Relaxed structures from a DFT study of B on Sb's site in Sb2Te3 (R-3m)

They can include metastable forms and reference structures, such as a clean host or a free molecule. Learned potentials proposed many of the starting structures, and made any amorphous part.

A periodic cell (BSb19Te30), relaxed in r2SCAN+rVV10:
50
Lattice="10.7161 -3.7122 0 -4.2864 2.4748 -10.3073 0 14.8487 0" pbc="T T T"
Te -2.161 6.198 -10.25
Te 6.437 6.194 -10.259
Te 0.01 9.907 -10.292
Te 4.284 9.892 -10.289
Sb 4.349 4.906 -8.458
Sb 0.121 12.367 -8.457
Sb -2.181 16.161 -8.453
Sb 6.369 1.333 -8.406
Sb -0.082 4.869 -8.386
Sb 4.211 12.316 -8.409
Sb 2.164 8.58 -8.314
Sb -2.114 8.71 -8.261
Sb 6.469 8.679 -8.294
B 2.073 1.214 -7.081
Te 2.109 3.382 -6.8
Te 0.202 14.996 -6.752
Te 3.957 0.165 -6.731
Te -2.24 3.743 -6.677
Te 4.285 7.367 -6.652
Te 2.121 11.102 -6.657
Te 6.411 11.207 -6.663
Te 6.421 3.73 -6.642
Te 0.006 7.373 -6.622
Te -2.097 11.225 -6.615
Te 6.4 -1.214 -3.804
Te 0.014 2.534 -3.686
Te 4.283 2.488 -3.67
Te 8.581 2.459 -3.693
Te 2.182 6.184 -3.666
Te 6.479 6.161 -3.704
Te 0.019 9.872 -3.699
Te 4.337 9.899 -3.71
Te 8.638 9.904 -3.744
Te 2.156 13.583 -3.691
Sb 8.604 -2.42 -2.146
Sb 4.331 4.999 -2.051
Sb 4.294 12.371 -2.072
Sb 6.414 1.263 -2.009
Sb 8.544 4.948 -2.012
Sb 2.176 8.656 -2.021
Sb 0.025 12.359 -2.002
Sb 2.223 1.192 -1.857
Sb -0.105 4.907 -1.891
Sb 6.487 8.789 -1.898
Te 8.507 -0.032 -0.058
Te 4.306 -0.016 -0.034
Te 6.428 3.674 -0.018
Te 2.135 11.141 -0.014
Te 10.684 11.145 -0.018
Te 6.462 11.167 -0.049

A periodic cell (BSb37Te57), relaxed in r2SCAN+rVV10:
95
Lattice="-4.2864 9.8991 -10.3073 -15.0026 3.7122 0 -4.2864 12.3739 10.3073" pbc="T T T"
Te -4.294 9.92 -10.274
Sb -8.589 12.321 -8.337
Sb -17.17 12.38 -8.336
Sb -12.905 12.374 -8.301
Te -4.29 7.425 -6.653
Te -6.431 11.127 -6.653
Te -8.595 14.833 -6.7
Te -17.141 14.869 -6.659
Te -12.83 14.884 -6.68
Te -15.013 11.118 -6.638
Te -10.729 11.135 -6.63
Te -6.437 6.185 -3.66
Te -12.863 9.911 -3.652
Te -8.597 9.92 -3.669
Te -4.301 9.904 -3.704
Te -15.029 13.633 -3.656
Te -10.763 13.653 -3.679
Te -12.839 17.376 -3.72
Te -10.736 6.185 -3.648
Te -17.154 9.895 -3.64
Te -6.458 13.63 -3.644
Te -17.149 17.339 -3.638
Te -8.54 17.337 -3.634
Sb -10.731 16.139 -2.107
Sb -8.566 4.981 -1.957
Sb -10.696 8.669 -1.97
Sb -6.444 8.681 -2.032
Sb -17.136 12.35 -2.023
Sb -12.856 12.423 -2.017
Sb -19.315 16.119 -2.036
Sb -12.8 19.793 -2.031
Sb -12.854 4.972 -1.94
Sb -4.292 5.085 -1.864
Sb -14.963 8.691 -1.934
Sb -8.499 12.337 -1.869
Sb -6.415 16.101 -1.928
Sb -17.167 19.825 -1.926
Sb -8.523 19.817 -1.889
Sb -15.136 16.042 -1.845
Te -4.318 7.485 -0.053
Te -6.42 11.112 -0.069
Te -10.715 3.727 0.021
Te -6.445 3.73 0.026
Te -2.163 3.74 0.033
Te -12.865 7.442 0.006
Te -8.575 7.439 -0.033
Te -15.023 11.139 -0.023
Te -10.713 11.131 0.012
Te -17.201 14.835 -0.038
Te -12.881 14.838 0.031
Te -8.594 14.836 0.028
Te -19.299 18.551 -0.012
Te -15.025 18.571 0.048
Te -10.722 18.557 0.017
Te -21.445 22.267 0.028
Te -17.148 22.274 0.038
Te -12.882 22.258 0.022
Sb -6.381 6.14 1.867
Sb -17.26 9.893 1.852
Sb -8.575 9.965 1.874
Sb -6.538 13.548 1.852
Sb -15.043 13.696 1.861
Sb -17.093 17.288 1.876
Sb -10.727 21.011 1.944
Sb -15.026 6.21 1.988
Sb -10.703 6.209 1.979
Sb -12.917 9.901 1.983
Sb -10.791 13.595 2.001
Sb -12.848 17.337 1.993
Sb -8.574 17.301 1.993
Sb -19.291 20.997 1.987
Sb -15.039 21.034 2.004
B -4.298 9.906 3.197
Te -17.429 12.538 3.504
Te -19.309 15.777 3.474
Te -15.068 8.727 3.626
Te -10.689 8.699 3.614
Te -6.174 8.82 3.551
Te -12.938 12.385 3.647
Te -8.611 12.373 3.618
Te -6.434 16.013 3.628
Te -15.006 16.087 3.624
Te -10.731 16.074 3.682
Te -17.17 19.746 3.658
Te -12.858 19.797 3.67
Te -10.726 11.124 6.652
Te -15.017 11.164 6.708
Te -6.413 11.158 6.676
Te -12.871 14.849 6.68
Te -8.587 14.832 6.654
Te -17.141 14.855 6.718
Te -19.298 18.549 6.674
Sb -10.661 13.591 8.293
Sb -6.449 13.628 8.305
Sb -14.972 13.652 8.397

A periodic cell (BSb37Te57), relaxed in r2SCAN+rVV10:
95
Lattice="-4.2864 9.8991 -10.3073 -15.0026 3.7122 0 -4.2864 12.3739 10.3073" pbc="T T T"
Te -4.295 9.915 -10.275
Sb -8.579 12.334 -8.315
Sb -17.16 12.389 -8.314
Sb -12.891 12.381 -8.283
Te -8.597 14.841 -6.65
Te -4.291 7.425 -6.612
Te -15.018 11.126 -6.602
Te -10.733 11.136 -6.598
Te -6.436 11.142 -6.613
Te -17.141 14.876 -6.615
Te -12.84 14.904 -6.636
Te -10.729 6.182 -3.677
Te -6.432 6.176 -3.689
Te -17.16 9.888 -3.687
Te -12.868 9.903 -3.695
Te -8.591 9.919 -3.696
Te -4.296 9.908 -3.749
Te -15.018 13.635 -3.702
Te -10.736 13.634 -3.715
Te -6.451 13.626 -3.686
Te -17.15 17.342 -3.689
Te -8.552 17.33 -3.673
Te -12.835 17.378 -3.73
Sb -6.454 8.672 -2.053
Sb -19.314 16.111 -2.056
Sb -10.745 16.118 -2.125
Sb -12.867 4.96 -1.962
Sb -8.578 4.964 -1.973
Sb -14.988 8.68 -1.969
Sb -10.716 8.665 -1.982
Sb -17.149 12.357 -2.049
Sb -12.864 12.415 -2.042
Sb -6.43 16.093 -1.955
Sb -17.174 19.815 -1.962
Sb -12.819 19.785 -2.035
Sb -4.298 5.066 -1.884
Sb -8.501 12.333 -1.881
Sb -15.129 16.047 -1.886
Sb -8.539 19.809 -1.921
Te -4.304 7.477 -0.056
Te -6.408 11.12 -0.065
Te -17.181 14.843 -0.063
Te -10.717 3.722 0.019
Te -6.444 3.733 0.033
Te -2.157 3.738 0.036
Te -12.871 7.444 0.002
Te -8.572 7.44 -0.035
Te -15.023 11.143 -0.028
Te -10.72 11.134 0.017
Te -12.891 14.846 0.023
Te -8.594 14.836 0.038
Te -19.295 18.549 -0.015
Te -15.031 18.555 0.037
Te -10.72 18.558 0.02
Te -21.442 22.27 0.024
Te -17.148 22.274 0.036
Te -12.883 22.267 0.027
Sb -6.367 6.16 1.899
Sb -17.246 9.901 1.883
Sb -8.563 9.978 1.896
Sb -6.52 13.558 1.88
Sb -15.041 13.699 1.879
Sb -17.101 17.271 1.9
Sb -15.013 6.216 2.014
Sb -10.696 6.22 1.996
Sb -12.908 9.912 2.006
Sb -10.78 13.607 2.019
Sb -12.839 17.346 2.007
Sb -8.561 17.312 2.013
Sb -19.28 21.001 2.01
Sb -15.026 21.035 2.013
Sb -10.72 21.021 1.965
B -4.303 9.908 3.238
Te -6.178 8.823 3.562
Te -17.43 12.539 3.558
Te -19.309 15.781 3.554
Te -15.064 8.717 3.675
Te -10.69 8.703 3.661
Te -12.944 12.394 3.68
Te -8.608 12.373 3.657
Te -6.439 16.015 3.676
Te -15.004 16.093 3.657
Te -10.729 16.079 3.713
Te -17.17 19.737 3.688
Te -12.862 19.801 3.707
Te -10.72 11.131 6.616
Te -6.416 11.149 6.645
Te -15.03 11.159 6.647
Te -12.865 14.846 6.632
Te -8.58 14.834 6.625
Te -19.302 18.534 6.628
Te -17.138 14.852 6.668
Sb -10.682 13.592 8.281
Sb -6.462 13.616 8.287
Sb -14.987 13.636 8.364

A periodic cell (BSb19Te30), relaxed in r2SCAN+rVV10 with forces of up to 0.12 eV/Å left:
50
Lattice="10.7161 -3.7122 0 -4.2864 2.4748 -10.3073 0 14.8487 0" pbc="T T T"
Te -2.158 6.183 -10.278
Te -4.27 9.902 -10.269
Te 0.027 9.952 -10.294
Te 4.278 9.96 -10.293
Te 2.142 14.399 -9.64
Sb -0.039 4.792 -8.451
Sb 4.289 4.823 -8.473
Sb 6.355 1.256 -8.368
Sb -2.162 16.089 -8.408
Sb 2.169 8.613 -8.32
Sb -2.066 8.686 -8.259
Sb 6.441 8.679 -8.288
Sb 0.128 12.471 -8.319
Sb 4.219 12.456 -8.267
B 2.119 0.733 -7.642
Te 2.12 2.995 -7.146
Te -2.209 3.736 -6.689
Te 6.412 3.715 -6.669
Te 0.032 7.351 -6.651
Te 4.28 7.378 -6.677
Te 4.062 0.089 -6.573
Te 2.121 11.132 -6.608
Te -2.134 11.187 -6.613
Te 6.443 11.203 -6.613
Te 0.169 14.901 -6.583
Te 6.396 -1.19 -3.843
Te 4.311 9.851 -3.791
Te 8.683 9.874 -3.797
Te -0.036 2.561 -3.719
Te 4.247 2.587 -3.679
Te 8.58 2.551 -3.668
Te 2.191 6.201 -3.672
Te 0.022 9.88 -3.662
Te 2.201 13.546 -3.673
Te 6.473 6.249 -3.629
Sb 8.61 -2.426 -2.229
Sb 6.4 1.306 -2.062
Sb 6.476 8.654 -2.088
Sb 4.297 12.349 -2.111
Sb 2.178 8.655 -2.008
Sb 0.032 12.358 -1.952
Sb 2.196 1.233 -1.883
Sb -0.112 4.956 -1.907
Sb 4.227 5.021 -1.92
Sb 8.614 4.991 -1.865
Te 4.249 0.002 -0.129
Te 8.565 0.003 -0.134
Te 10.698 -3.695 -0.009
Te 6.427 3.69 -0.022
Te 2.164 11.151 -0.012

A periodic cell (BSb19Te30), relaxed in HSE06:
50
Lattice="10.7161 -3.7122 0 -4.2864 2.4748 -10.3073 0 14.8487 0" pbc="T T T"
Te 6.435 6.185 -10.254
Te 0.007 9.915 -10.291
Te 4.282 9.913 -10.285
Te -2.161 6.179 -10.246
Sb 4.371 4.915 -8.476
Sb 0.128 12.353 -8.478
Sb -2.196 16.166 -8.467
Sb 6.381 1.344 -8.415
Sb -0.095 4.863 -8.387
Sb 4.212 12.305 -8.42
Sb 2.171 8.575 -8.315
Sb -2.104 8.708 -8.27
Sb 6.482 8.673 -8.303
B 2.079 1.216 -7.095
Te 3.956 0.169 -6.751
Te 2.107 3.377 -6.835
Te 0.216 14.995 -6.797
Te -2.245 3.739 -6.713
Te 6.434 3.731 -6.684
Te 0.009 7.38 -6.656
Te 4.294 7.381 -6.689
Te 2.121 11.104 -6.7
Te 6.407 11.201 -6.704
Te -2.105 11.207 -6.646
Te 6.41 -1.222 -3.754
Te -0.01 2.538 -3.662
Te 8.581 2.455 -3.655
Te 6.478 6.143 -3.679
Te 0.011 9.878 -3.668
Te 4.33 9.908 -3.668
Te 8.623 9.904 -3.687
Te 2.168 13.582 -3.662
Te 4.28 2.483 -3.632
Te 2.193 6.2 -3.618
Sb 8.608 -2.416 -2.146
Sb 4.337 5.001 -2.063
Sb 4.282 12.373 -2.067
Sb 6.408 1.275 -2
Sb 8.528 4.943 -2.012
Sb 2.174 8.665 -2.02
Sb 0.034 12.363 -1.989
Sb -0.13 4.884 -1.881
Sb 6.479 8.807 -1.868
Sb 2.226 1.183 -1.837
Te 8.53 -0.012 -0.061
Te 4.279 0.01 -0.046
Te 6.433 3.671 -0.01
Te 2.131 11.143 -0.014
Te 6.46 11.136 -0.047
Te 10.693 11.139 -0.013

A periodic cell (BSb19Te30), relaxed in DD-RSH-CAM:
50
Lattice="10.7161 -3.7122 0 -4.2864 2.4748 -10.3073 0 14.8487 0" pbc="T T T"
Te -2.16 6.189 -10.252
Te 6.437 6.188 -10.261
Te 0.008 9.908 -10.293
Te 4.28 9.902 -10.287
Sb 4.354 4.902 -8.46
Sb 0.121 12.359 -8.464
Sb -2.184 16.162 -8.461
Sb 6.368 1.336 -8.407
Sb -0.085 4.866 -8.384
Sb 4.212 12.321 -8.414
Sb 2.165 8.579 -8.309
Sb -2.105 8.709 -8.264
Sb 6.48 8.677 -8.295
B 2.077 1.214 -7.08
Te 2.105 3.38 -6.806
Te 0.208 14.994 -6.766
Te 3.958 0.164 -6.722
Te -2.249 3.74 -6.695
Te 6.427 3.734 -6.66
Te 4.294 7.372 -6.671
Te 2.121 11.108 -6.678
Te 6.402 11.213 -6.682
Te 0.005 7.372 -6.634
Te -2.097 11.217 -6.616
Te 6.409 -1.221 -3.784
Te 0.018 2.537 -3.669
Te 8.59 2.456 -3.682
Te 6.483 6.17 -3.7
Te 0.014 9.876 -3.692
Te 4.34 9.903 -3.697
Te 8.627 9.894 -3.715
Te 2.171 13.583 -3.683
Te 4.278 2.482 -3.641
Te 2.174 6.188 -3.629
Sb 8.61 -2.419 -2.148
Sb 4.338 5.001 -2.06
Sb 4.288 12.371 -2.071
Sb 6.417 1.267 -2.011
Sb 8.533 4.945 -2.017
Sb 2.177 8.668 -2.026
Sb 0.032 12.367 -2.003
Sb 2.211 1.185 -1.855
Sb -0.117 4.895 -1.891
Sb 6.474 8.792 -1.893
Te 4.285 0.002 -0.05
Te 8.524 -0.021 -0.064
Te 6.464 11.148 -0.056
Te 6.429 3.674 -0.013
Te 2.13 11.137 -0.015
Te 10.685 11.145 -0.016
